Relaxed structures: GeSnO2

Hydrostatic pressure was applied to GeSnO2. The atoms and the lattice relaxed at each pressure.

GeSnO2 (P4/nmm), at 2 GPa, relaxed in rev-vdW-DF2 (VASP):
{"group": "P4/nmm", "origin": 2, "cell": {"a": 3.708, "c": 8.911}, "sites": [["Ge", "2c", 0.25, 0.25, 0.3785], ["O", "4f", 0.25, 0.75, 0.2662], ["Sn", "2c", 0.25, 0.25, 0.8683]]}

GeSnO2 (P4/nmm), at 4 GPa, relaxed in rev-vdW-DF2 (VASP):
{"group": "P4/nmm", "origin": 2, "cell": {"a": 3.686, "c": 8.664}, "sites": [["Ge", "2c", 0.25, 0.25, 0.3818], ["O", "4f", 0.25, 0.75, 0.2662], ["Sn", "2c", 0.25, 0.25, 0.8722]]}

GeSnO2 (P4/nmm), at 8 GPa, relaxed in rev-vdW-DF2 (VASP):
{"group": "P4/nmm", "origin": 2, "cell": {"a": 3.652, "c": 8.353}, "sites": [["Ge", "2c", 0.25, 0.25, 0.3865], ["O", "4f", 0.25, 0.75, 0.267], ["Sn", "2c", 0.25, 0.25, 0.8763]]}
